Relaxed structures: KTaO3

One point defect at a time was put into KTaO3: Ta vacancy (6-fold site); Ta vacancy (4-fold site). The perfect cell has 40 atoms. Its lattice was held, and the atoms relaxed.

KTaO3 (C2/c), relaxed in r2SCAN:
{"group": "C2/c", "cell": {"a": 11.493, "b": 10.662, "c": 5.247, "beta": 90.95}, "sites": [["K", "8f", 0.206, 0.0976, 0.8252], ["O", "8f", 0.089, 0.2985, 0.9395], ["O", "8f", 0.0903, 0.4344, 0.4299], ["O", "8f", 0.1107, 0.141, 0.3712], ["Ta", "4e", 0, 0.2449, 0.25], ["Ta", "4e", 0, 0.4184, 0.75]]}

KTaO3 (C2/c), relaxed in r2SCAN+rVV10:
{"group": "C2/c", "cell": {"a": 11.334, "b": 10.618, "c": 5.231, "beta": 91.13}, "sites": [["K", "8f", 0.2055, 0.0956, 0.8299], ["O", "8f", 0.0908, 0.2983, 0.94], ["O", "8f", 0.0914, 0.4339, 0.4297], ["O", "8f", 0.1118, 0.1404, 0.3739], ["Ta", "4e", 0, 0.2448, 0.25], ["Ta", "4e", 0, 0.4181, 0.75]]}

A neutral Ta vacancy (6-fold site) in KTaO3 (C2/c), 40-atom cell, spin-polarized, relaxed in r2SCAN:
{"group": "C2", "cell": {"a": 15.434, "b": 10.662, "c": 10.495, "beta": 131.88}, "sites": [["K", "4c", 0.1839, 0.0938, 0.8954], ["K", "4c", 0.2142, 0.1145, 0.4289], ["K", "4c", 0.2169, 0.9168, 0.6835], ["K", "4c", 0.2193, 0.9126, 0.1739], ["O", "4c", 0.0831, 0.3017, 0.238], ["O", "4c", 0.0847, 0.5714, 0.2486], ["O", "4c", 0.0909, 0.4359, 0.0068], ["O", "4c", 0.0929, 0.3031, 0.7425], ["O", "4c", 0.0953, 0.7061, 0.0131], ["O", "4c", 0.0973, 0.747, 0.4623], ["O", "4c", 0.1004, 0.5691, 0.7784], ["O", "4c", 0.1065, 0.4155, 0.5029], ["O", "4c", 0.1067, 0.1374, 0.5432], ["O", "4c", 0.109, 0.8238, 0.3639], ["O", "4c", 0.1122, 0.1401, 0.0559], ["O", "4c", 0.1434, 0.8452, 0.8388], ["Ta", "2a", 0, 0.2467, 0], ["Ta", "2a", 0, 0.5649, 0], ["Ta", "2b", 0, 0.2464, 0.5], ["Ta", "4c", 0.0057, 0.4232, 0.2709], ["Ta", "4c", 0.0467, 0.7233, 0.793]]}

A neutral Ta vacancy (6-fold site) in KTaO3 (C2/c), 40-atom cell, spin-polarized, relaxed in PBEsol:
{"group": "C2", "cell": {"a": 15.431, "b": 10.613, "c": 10.473, "beta": 131.87}, "sites": [["K", "4c", 0.1836, 0.0951, 0.8977], ["K", "4c", 0.2137, 0.1168, 0.432], ["K", "4c", 0.2161, 0.9151, 0.6856], ["K", "4c", 0.22, 0.9114, 0.1754], ["O", "4c", 0.0836, 0.3013, 0.2387], ["O", "4c", 0.0848, 0.5715, 0.2489], ["O", "4c", 0.0911, 0.4345, 0.0067], ["O", "4c", 0.094, 0.3026, 0.7443], ["O", "4c", 0.0959, 0.7059, 0.0154], ["O", "4c", 0.099, 0.7479, 0.4609], ["O", "4c", 0.1002, 0.5694, 0.7784], ["O", "4c", 0.1054, 0.4135, 0.5035], ["O", "4c", 0.107, 0.1369, 0.5446], ["O", "4c", 0.109, 0.8256, 0.361], ["O", "4c", 0.1123, 0.1388, 0.0564], ["O", "4c", 0.1425, 0.8468, 0.8394], ["Ta", "2a", 0, 0.2463, 0], ["Ta", "2a", 0, 0.5643, 0], ["Ta", "2b", 0, 0.2477, 0.5], ["Ta", "4c", 0.0051, 0.4231, 0.2703], ["Ta", "4c", 0.0458, 0.7238, 0.7938]]}

A neutral Ta vacancy (6-fold site) in KTaO3 (C2/c), 40-atom cell, spin-polarized, relaxed in r2SCAN+rVV10:
{"group": "C2", "cell": {"a": 15.273, "b": 10.618, "c": 10.463, "beta": 132.1}, "sites": [["K", "4c", 0.1844, 0.0925, 0.893], ["K", "4c", 0.2123, 0.1093, 0.4235], ["K", "4c", 0.2163, 0.9184, 0.6815], ["K", "4c", 0.2178, 0.9144, 0.1712], ["O", "4c", 0.0854, 0.3021, 0.24], ["O", "4c", 0.086, 0.5722, 0.2499], ["O", "4c", 0.0918, 0.4361, 0.0069], ["O", "4c", 0.0945, 0.3028, 0.7444], ["O", "4c", 0.0967, 0.7067, 0.0138], ["O", "4c", 0.0993, 0.7454, 0.4656], ["O", "4c", 0.1018, 0.5692, 0.7782], ["O", "4c", 0.1071, 0.4157, 0.5045], ["O", "4c", 0.1075, 0.1375, 0.5424], ["O", "4c", 0.112, 0.8229, 0.3678], ["O", "4c", 0.113, 0.1404, 0.0547], ["O", "4c", 0.1435, 0.8466, 0.8376], ["Ta", "2a", 0, 0.2476, 0], ["Ta", "2a", 0, 0.5662, 0], ["Ta", "2b", 0, 0.2472, 0.5], ["Ta", "4c", 0.0057, 0.4232, 0.2709], ["Ta", "4c", 0.0464, 0.7235, 0.7916]]}

A neutral Ta vacancy (4-fold site) in KTaO3 (C2/c), 40-atom cell, spin-polarized, relaxed in r2SCAN:
{"group": "C2", "cell": {"a": 15.434, "b": 10.662, "c": 10.495, "beta": 131.88}, "sites": [["K", "4c", 0.2072, 0.1022, 0.9294], ["K", "4c", 0.2098, 0.9019, 0.1687], ["K", "4c", 0.2147, 0.094, 0.411], ["K", "4c", 0.221, 0.8819, 0.6918], ["O", "4c", 0.0486, 0.1083, 0.5266], ["O", "4c", 0.0854, 0.2954, 0.247], ["O", "4c", 0.0862, 0.4357, 0.9993], ["O", "4c", 0.0876, 0.7067, 0.4942], ["O", "4c", 0.0913, 0.5741, 0.7524], ["O", "4c", 0.0923, 0.5805, 0.2505], ["O", "4c", 0.0924, 0.7027, 0.9962], ["O", "4c", 0.0927, 0.4483, 0.4967], ["O", "4c", 0.1047, 0.8636, 0.7969], ["O", "4c", 0.1119, 0.8603, 0.3025], ["O", "4c", 0.1121, 0.309, 0.7806], ["O", "4c", 0.1158, 0.1473, 0.0643], ["Ta", "2a", 0, 0.2515, 0], ["Ta", "2a", 0, 0.5826, 0], ["Ta", "2b", 0, 0.5767, 0.5], ["Ta", "4c", 0.003, 0.7483, 0.2523], ["Ta", "4c", 0.0086, 0.4118, 0.7486]]}

A neutral Ta vacancy (4-fold site) in KTaO3 (C2/c), 40-atom cell, spin-polarized, relaxed in PBEsol:
{"group": "C2", "cell": {"a": 15.431, "b": 10.613, "c": 10.473, "beta": 131.87}, "sites": [["K", "4c", 0.2072, 0.1037, 0.9317], ["K", "4c", 0.2116, 0.8987, 0.1711], ["K", "4c", 0.2156, 0.094, 0.4117], ["K", "4c", 0.2205, 0.8806, 0.6948], ["O", "4c", 0.0509, 0.11, 0.5352], ["O", "4c", 0.0858, 0.4336, 0.9996], ["O", "4c", 0.0869, 0.2954, 0.2484], ["O", "4c", 0.0876, 0.7082, 0.4943], ["O", "4c", 0.0912, 0.5739, 0.7528], ["O", "4c", 0.0917, 0.5792, 0.2507], ["O", "4c", 0.0936, 0.4486, 0.4983], ["O", "4c", 0.0937, 0.7017, 0.998], ["O", "4c", 0.1062, 0.8639, 0.7998], ["O", "4c", 0.1111, 0.3085, 0.7796], ["O", "4c", 0.112, 0.8602, 0.3], ["O", "4c", 0.1157, 0.1474, 0.0648], ["Ta", "2a", 0, 0.2542, 0], ["Ta", "2a", 0, 0.5827, 0], ["Ta", "2b", 0, 0.5779, 0.5], ["Ta", "4c", 0.0026, 0.7496, 0.2513], ["Ta", "4c", 0.0072, 0.4126, 0.747]]}

A neutral Ta vacancy (4-fold site) in KTaO3 (C2/c), 40-atom cell, spin-polarized, relaxed in r2SCAN+rVV10:
{"group": "C2", "cell": {"a": 15.273, "b": 10.618, "c": 10.463, "beta": 132.1}, "sites": [["K", "4c", 0.2067, 0.0997, 0.9261], ["K", "4c", 0.2088, 0.9036, 0.1664], ["K", "4c", 0.2136, 0.093, 0.4094], ["K", "4c", 0.2188, 0.8881, 0.6844], ["O", "4c", 0.0483, 0.1126, 0.5233], ["O", "4c", 0.0875, 0.4346, 0.0002], ["O", "4c", 0.0876, 0.295, 0.2484], ["O", "4c", 0.0891, 0.7068, 0.4957], ["O", "4c", 0.092, 0.5734, 0.7535], ["O", "4c", 0.0937, 0.7023, 0.9972], ["O", "4c", 0.0939, 0.5793, 0.2518], ["O", "4c", 0.0946, 0.4477, 0.4989], ["O", "4c", 0.1059, 0.864, 0.7962], ["O", "4c", 0.1118, 0.307, 0.7788], ["O", "4c", 0.1129, 0.8605, 0.3029], ["O", "4c", 0.1164, 0.1457, 0.0632], ["Ta", "2a", 0, 0.2511, 0], ["Ta", "2a", 0, 0.5817, 0], ["Ta", "2b", 0, 0.5767, 0.5], ["Ta", "4c", 0.0025, 0.7483, 0.2521], ["Ta", "4c", 0.0079, 0.4109, 0.7474]]}
